Relaxed structures: Sr2ZrSnO6

A uniaxial stress strained Sr2ZrSnO6 along [001]. Positive strain is tensile. The atoms and the rest of the lattice relaxed, so that the only stress is the imposed one.

Sr2ZrSnO6 (I4/m), relaxed in LDA (SIESTA):
{"group": "I4/m", "cell": {"a": 5.664, "c": 8.225}, "sites": [["O", "4e", 0, 0, 0.25], ["O", "8h", 0.1908, 0.6914, 0], ["Sn", "2a", 0, 0, 0], ["Sr", "4d", 0, 0.5, 0.25], ["Zr", "2b", 0, 0, 0.5]]}

Sr2ZrSnO6 (I4/m), -1.6% uniaxial strain along [001], relaxed in PBEsol (VASP):
{"group": "I4/m", "cell": {"a": 5.747, "c": 8.126}, "sites": [["O", "4e", 0, 0, 0.2488], ["O", "8h", 0.1964, 0.6983, 0], ["Sn", "2a", 0, 0, 0], ["Sr", "4d", 0, 0.5, 0.25], ["Zr", "2b", 0, 0, 0.5]]}

Sr2ZrSnO6 (I4/m), -1.6% uniaxial strain along [001], relaxed in LDA (SIESTA):
{"group": "I4/m", "cell": {"a": 5.691, "c": 8.094}, "sites": [["O", "4e", 0, 0, 0.2496], ["O", "8h", 0.1933, 0.6937, 0], ["Sn", "2a", 0, 0, 0], ["Sr", "4d", 0, 0.5, 0.25], ["Zr", "2b", 0, 0, 0.5]]}

Sr2ZrSnO6 (I4/m), -0.8% uniaxial strain along [001], relaxed in PBEsol (VASP):
{"group": "I4/m", "cell": {"a": 5.733, "c": 8.192}, "sites": [["O", "4e", 0, 0, 0.249], ["O", "8h", 0.1954, 0.6973, 0], ["Sn", "2a", 0, 0, 0], ["Sr", "4d", 0, 0.5, 0.25], ["Zr", "2b", 0, 0, 0.5]]}

Sr2ZrSnO6 (I4/m), -0.8% uniaxial strain along [001], relaxed in LDA (SIESTA):
{"group": "I4/m", "cell": {"a": 5.677, "c": 8.16}, "sites": [["O", "4e", 0, 0, 0.2498], ["O", "8h", 0.1921, 0.6926, 0], ["Sn", "2a", 0, 0, 0], ["Sr", "4d", 0, 0.5, 0.25], ["Zr", "2b", 0, 0, 0.5]]}

Sr2ZrSnO6 (I4/m), +0.8% uniaxial strain along [001], relaxed in PBEsol (VASP):
{"group": "I4/m", "cell": {"a": 5.707, "c": 8.324}, "sites": [["O", "4e", 0, 0, 0.2494], ["O", "8h", 0.1934, 0.6955, 0], ["Sn", "2a", 0, 0, 0], ["Sr", "4d", 0, 0.5, 0.25], ["Zr", "2b", 0, 0, 0.5]]}

Sr2ZrSnO6 (I4/m), +0.8% uniaxial strain along [001], relaxed in LDA (SIESTA):
{"group": "I4/m", "cell": {"a": 5.651, "c": 8.291}, "sites": [["O", "4e", 0, 0, 0.2502], ["O", "8h", 0.1897, 0.6904, 0], ["Sn", "2a", 0, 0, 0], ["Sr", "4d", 0, 0.5, 0.25], ["Zr", "2b", 0, 0, 0.5]]}

Sr2ZrSnO6 (I4/m), +1.6% uniaxial strain along [001], relaxed in PBEsol (VASP):
{"group": "I4/m", "cell": {"a": 5.694, "c": 8.391}, "sites": [["O", "4e", 0, 0, 0.2497], ["O", "8h", 0.1924, 0.6947, 0], ["Sn", "2a", 0, 0, 0], ["Sr", "4d", 0, 0.5, 0.25], ["Zr", "2b", 0, 0, 0.5]]}

Sr2ZrSnO6 (I4/m), +1.6% uniaxial strain along [001], relaxed in LDA (SIESTA):
{"group": "I4/m", "cell": {"a": 5.638, "c": 8.357}, "sites": [["O", "4e", 0, 0, 0.2504], ["O", "8h", 0.1885, 0.6893, 0], ["Sn", "2a", 0, 0, 0], ["Sr", "4d", 0, 0.5, 0.25], ["Zr", "2b", 0, 0, 0.5]]}

Sr2ZrSnO6 (I4/m), +1.6% uniaxial strain along [001], other dimensions held, relaxed in PBEsol (VASP):
{"group": "I4/m", "cell": {"a": 5.72, "c": 8.391}, "sites": [["O", "4e", 0, 0, 0.2496], ["O", "8h", 0.1937, 0.6959, 0], ["Sn", "2a", 0, 0, 0], ["Sr", "4d", 0, 0.5, 0.25], ["Zr", "2b", 0, 0, 0.5]]}

Sr2ZrSnO6 (I4/m), +1.6% uniaxial strain along [001], other dimensions held, relaxed in LDA (SIESTA):
{"group": "I4/m", "cell": {"a": 5.664, "c": 8.357}, "sites": [["O", "4e", 0, 0, 0.2504], ["O", "8h", 0.1899, 0.6905, 0], ["Sn", "2a", 0, 0, 0], ["Sr", "4d", 0, 0.5, 0.25], ["Zr", "2b", 0, 0, 0.5]]}
